Relaxed structures: BaWO4

In BaWO4, one W atom in 4 was replaced by Mn, Hf or Bi. All runs used one cell of 24 atoms, in which the atoms and the lattice relaxed.

Mn substituting for W in BaWO4 (I41/a), 1 in 4, spin-polarized, relaxed in r2SCAN:
24
Lattice="0.0283 -6.4023 3.9447 0.0283 6.4023 3.9447 -7.8918 0 0.0475" pbc="T T T"
O -2.441 -0.643 0.466
Ba -0.979 1.577 0.992
O -7.409 -0.643 1.566
O -4.506 0.689 2.316
O -5.488 -2.562 2.487
O -1.543 3.785 2.501
W -6.901 -1.6 2.974
Ba -2.981 -1.602 2.993
W -2.921 4.803 3.002
O -0.387 -2.617 3.427
O -1.434 0.595 3.543
O -4.335 3.84 3.49
O -5.316 -5.713 3.66
O -6.421 -0.578 4.359
O -3.598 -3.88 4.543
O -7.448 2.595 4.502
W -0.951 1.596 4.937
Mn -4.897 -4.798 4.96
Ba -4.897 1.625 4.96
O -6.196 -3.88 5.378
O -2.346 2.595 5.419
O -3.373 -0.578 5.562
O -0.468 0.595 6.33
Ba -6.813 -1.602 6.928

Mn substituting for W in BaWO4 (I41/a), 1 in 4, spin-polarized, relaxed in PBEsol:
24
Lattice="0.0286 -6.3394 3.9175 0.0286 6.3394 3.9175 -7.8371 0 0.0461" pbc="T T T"
O -2.431 -0.623 0.478
Ba -0.972 1.566 0.985
O -7.352 -0.623 1.539
O -4.493 0.668 2.312
O -5.436 -2.545 2.474
O -1.508 3.737 2.498
W -6.857 -1.583 2.954
Ba -2.961 -1.586 2.965
W -2.897 4.756 2.98
O -0.408 -2.603 3.39
O -1.411 0.575 3.5
O -4.317 3.794 3.459
O -5.261 -5.672 3.621
O -6.389 -0.566 4.351
O -3.56 -3.822 4.527
O -7.377 2.577 4.482
Mn -4.862 -4.748 4.926
Ba -4.862 1.604 4.926
W -0.944 1.577 4.903
O -6.165 -3.822 5.324
O -2.348 2.577 5.369
O -3.335 -0.566 5.501
O -0.476 0.575 6.305
Ba -6.764 -1.586 6.886

Mn substituting for W in BaWO4 (I41/a), 1 in 4, spin-polarized, relaxed in r2SCAN+rVV10:
24
Lattice="0.0291 -6.3547 3.9237 0.0291 6.3547 3.9237 -7.848 0 0.0453" pbc="T T T"
O -2.433 -0.632 0.479
Ba -0.974 1.567 0.987
O -7.362 -0.632 1.54
O -4.489 0.675 2.311
O -5.451 -2.551 2.478
O -1.52 3.751 2.497
W -6.865 -1.587 2.952
Ba -2.966 -1.591 2.983
W -2.901 4.768 2.99
O -0.398 -2.604 3.4
O -1.417 0.582 3.515
O -4.315 3.803 3.464
O -5.278 -5.68 3.631
O -6.394 -0.563 4.338
O -3.568 -3.844 4.526
O -7.396 2.585 4.485
Mn -4.869 -4.764 4.933
Ba -4.869 1.61 4.933
W -0.945 1.584 4.91
O -6.169 -3.844 5.34
O -2.341 2.585 5.381
O -3.343 -0.563 5.528
O -0.473 0.582 6.306
Ba -6.771 -1.591 6.883

Hf substituting for W in BaWO4 (I41/a), 1 in 4, spin-polarized, relaxed in r2SCAN:
24
Lattice="0.1369 -6.2963 4.1071 0.1369 6.2963 4.1071 -7.9337 0 -0.1668" pbc="T T T"
O -2.799 -0.506 0.427
Hf -4.924 1.41 0.923
O -7.05 -0.506 1.418
O -5.36 -2.56 2.538
O -4.434 0.46 2.646
O -1.52 3.805 2.689
W -6.756 -1.515 2.873
W -2.956 4.781 3.079
Ba -2.839 -1.672 3.187
O -0.259 -2.491 3.43
O -4.351 3.736 3.414
O -1.25 0.583 3.679
O -6.346 -0.513 4.296
O -7.354 2.588 4.54
O -3.273 -3.772 4.703
Ba -4.787 1.645 5.03
Ba -0.821 -4.713 5.113
W -0.821 1.565 5.113
O -6.302 -3.772 5.356
O -2.221 2.588 5.519
O -3.229 -0.513 5.763
O -0.391 0.583 6.547
Ba -6.736 -1.672 6.872
O -5.141 0.46 7.413

Hf substituting for W in BaWO4 (I41/a), 1 in 4, spin-polarized, relaxed in PBEsol:
24
Lattice="0.0108 -6.1716 3.9976 0.0108 6.1716 3.9976 -8.0196 0 0.0841" pbc="T T T"
O -2.722 -0.558 0.44
Ba -1 1.539 1.01
O -7.297 -0.558 1.664
O -4.675 0.464 2.638
O -1.592 3.647 2.66
O -5.52 -2.593 2.792
Ba -2.979 -1.534 3.045
W -6.953 -1.557 3.109
O -4.488 3.579 3.31
O -0.397 -2.524 3.358
O -1.37 0.57 3.574
O -6.636 -0.538 4.539
O -3.379 -3.558 4.708
O -7.57 2.558 4.707
Hf -4.999 -4.612 5.05
Ba -4.999 1.532 5.05
W -0.989 1.567 5.008
O -6.618 -3.558 5.392
O -2.428 2.558 5.392
O -3.362 -0.538 5.561
O -0.608 0.57 6.441
W -3.045 -1.557 6.991
Ba -7.019 -1.534 7.054
O -5.323 0.464 7.462

Hf substituting for W in BaWO4 (I41/a), 1 in 4, spin-polarized, relaxed in r2SCAN+rVV10:
24
Lattice="0.1549 -6.2386 4.0835 0.1549 6.2386 4.0835 -7.8867 0 -0.2023" pbc="T T T"
O -2.803 -0.491 0.437
Hf -4.89 1.377 0.894
O -6.978 -0.491 1.352
O -5.306 -2.539 2.508
O -4.43 0.427 2.624
O -1.494 3.764 2.677
W -6.699 -1.489 2.82
W -2.927 4.749 3.052
Ba -2.807 -1.654 3.156
O -0.245 -2.475 3.397
O -4.32 3.699 3.364
O -1.205 0.565 3.636
O -6.313 -0.484 4.25
O -7.279 2.572 4.49
O -3.227 -3.732 4.672
Ba -4.736 1.635 4.978
Ba -0.792 -4.67 5.079
W -0.792 1.543 5.079
O -6.244 -3.732 5.284
O -2.192 2.572 5.466
O -3.158 -0.484 5.706
O -0.379 0.565 6.522
Ba -6.665 -1.654 6.8
O -5.041 0.427 7.332

Bi substituting for W in BaWO4 (I41/a), 1 in 4, spin-polarized, relaxed in r2SCAN:
24
Lattice="0.0214 -6.2673 4.0336 0.0214 6.2673 4.0336 -8.0884 0 0.0637" pbc="T T T"
O -2.705 -0.572 0.403
Bi -5.05 1.522 1.048
Ba -1.006 1.543 1.016
O -7.395 -0.572 1.693
O -1.617 3.719 2.643
O -4.675 0.459 2.681
O -5.593 -2.591 2.775
Ba -2.977 -1.549 3.034
W -7.014 -1.563 3.134
Ba -7.101 4.718 3.096
O -0.373 -2.548 3.423
O -4.485 3.676 3.355
O -1.37 0.586 3.618
O -6.68 -0.568 4.571
O -3.403 -3.605 4.713
O -7.646 2.575 4.717
W -0.984 1.578 5.05
Ba -5.028 1.576 5.082
O -2.411 2.575 5.446
O -6.654 -3.605 5.451
O -3.376 -0.568 5.592
O -0.599 0.586 6.482
W -3.043 -1.563 7.03
O -5.381 0.459 7.483

Bi substituting for W in BaWO4 (I41/a), 1 in 4, spin-polarized, relaxed in PBEsol:
24
Lattice="0.0193 -6.1769 4.0107 0.0193 6.1769 4.0107 -8.0313 0 0.0674" pbc="T T T"
O -2.708 -0.557 0.414
Ba -0.999 1.527 1.011
O -7.321 -0.557 1.675
O -4.696 0.423 2.67
O -1.577 3.661 2.661
O -5.532 -2.583 2.771
Ba -2.964 -1.538 3.021
W -6.961 -1.553 3.123
Ba -7.046 4.639 3.079
O -4.478 3.594 3.329
O -0.402 -2.516 3.372
O -1.36 0.561 3.581
O -6.644 -0.544 4.562
O -3.346 -3.51 4.746
O -7.576 2.547 4.706
W -0.98 1.551 5.022
Bi -4.995 -4.618 5.055
Ba -4.995 1.548 5.055
O -6.645 -3.51 5.365
O -2.415 2.547 5.405
O -3.347 -0.544 5.549
O -0.6 0.561 6.462
W -3.03 -1.553 6.988
O -5.295 0.423 7.441

Bi substituting for W in BaWO4 (I41/a), 1 in 4, spin-polarized, relaxed in r2SCAN+rVV10:
24
Lattice="0.0261 -6.1952 4.0159 0.0261 6.1952 4.0159 -8.0476 0 0.0539" pbc="T T T"
O -2.711 -0.551 0.408
Bi -5.023 1.502 1.038
Ba -0.999 1.528 1.011
O -7.336 -0.551 1.668
O -4.689 0.427 2.671
O -1.595 3.672 2.65
O -5.549 -2.574 2.774
Ba -2.955 -1.536 3.014
W -6.972 -1.54 3.115
Ba -7.065 4.659 3.077
O -4.472 3.621 3.317
O -0.378 -2.523 3.387
O -1.342 0.566 3.587
O -6.665 -0.545 4.558
O -3.375 -3.542 4.727
O -7.591 2.552 4.703
W -0.973 1.554 5.027
Ba -4.997 1.561 5.054
O -6.619 -3.542 5.38
O -2.404 2.552 5.404
O -3.33 -0.545 5.549
O -0.604 0.566 6.466
W -3.022 -1.54 6.992
O -5.306 0.427 7.436
